Hf2FeIn (P4/mmm)

The starting structure is a calculated one from the Alexandria database (agm001154057).

We optimised the atoms and lattice with plane-wave r2SCAN in our DFT code, keeping the symmetry. For comparison we relaxed it with the hybrid HSE06 (our DFT code), PBEsol (our DFT code) and the machine-learned potential PET-OMat-S.

Computing times, on virtual CPUs of a shared AMD EPYC server
Method | k-points | One run
r2SCAN (our DFT code) | 12×12×5 | 38 s on 1 CPU
r2SCAN (VASP) | 12×12×5 | not given
PBEsol (our DFT code) | 12×12×5 | 28 s on 1 CPU
r2SCAN+SOC (VASP) | 12×12×5 | not given
SCAN (VASP) | 12×12×5 | not given
HSE06 (our DFT code) | 10×10×4 | 38 s on 4 CPUs
HSE12 (our DFT code) | 10×10×4 | 43 s on 4 CPUs
RPA@PBEsol (VASP) | n/a | not given
PET-OMat-S | n/a | under 1 s on 1 CPU
PBEsol+DMFT (w2dynamics) | 16×16×6 | not given
One run is the wall time to compute the 4-atom cell from scratch, at fixed geometry with those k-points, plus any analysis of its bands, orbitals and charges, which differs between methods. The RPA's time for a cell covers about twenty starts of its program, on the primitive cell and several k-meshes, which count as one run. DMFT's k-points and times are for primitive cells, which can have fewer atoms, and one run covers its bands and all the iterations of its loop.

The properties listed below are for a state with no moment on Fe. The Fermi velocity is from interpolated bands, which at times puts it 10 to 20% too low. HSE06 tends to make a metal's bands too wide and its moments too large, so a GGA is often nearer to measurement. The density of states is a broadened average over interpolated bands, and can be 20% or more from the value at the Fermi level itself.

Tetragonal, P4/mmm (No. 123), with a = 3.040 Å, c = 7.991 Å
Fe 1c (1/2, 1/2, 0)
In 1d (1/2, 1/2, 1/2)
Hf 2g (0, 0, 0.202)

At 0 K, PBEsol finds no imaginary vibration at the zone centre. The RPA's numerical error is about 5 meV per atom in a crystal with a clear gap and 15 in one without (40 in a magnetic metal), or at times three times that, so it doesn't resolve smaller differences. Its formation energies count from magnetic elements whose own energies can be 0.1 to 0.2 eV per atom off. In RPA@PBEsol (VASP), at the r2SCAN geometry and so with some strain energy, this crystal's formation energy from the elements is −0.185 eV/atom.

Formation energy (eV/atom): r2SCAN gives −0.117, HSE06 gives 0.039, PBEsol gives −0.239, PET-OMat-S gives −0.212
Volume per atom (Å³): r2SCAN gives 18.46, HSE06 gives 18.59, PBEsol gives 18.04, PET-OMat-S gives 18.82
Bulk modulus (GPa): r2SCAN gives 126, HSE06 gives 124, PBEsol gives 127, PET-OMat-S gives 107
Density of states at E_F (states/eV per atom): r2SCAN gives 0.79, HSE06 gives 0.53, PBEsol gives 0.97
Shear modulus (GPa): r2SCAN gives 40, HSE06 gives 62, PET-OMat-S gives 34
Debye temperature from elasticity (K): r2SCAN gives 234, HSE06 gives 287, PET-OMat-S gives 217
Highest phonon at Γ (cm⁻¹): HSE06 gives 219, PBEsol gives 199, PET-OMat-S gives 183
Mean Fermi velocity (10⁵ m/s): r2SCAN gives 2.8, HSE06 gives 3.8, PBEsol gives 2.3

It has no band gap in r2SCAN. It has none in HSE06 or HSE12 either. With 16×16×6 k-points in place of 12×12×5, r2SCAN gives a mean Fermi velocity of 3.1 × 10⁵ m/s. Dynamical mean-field theory (PBEsol+DMFT in w2dynamics; U = 6.6 eV and J = 0.82 eV on Fe d) describes the paramagnet at 600 K. Such results depend on U and J. The paramagnet is a Fermi liquid. It has a mass enhancement of 1.2 and no large unscreened d moment.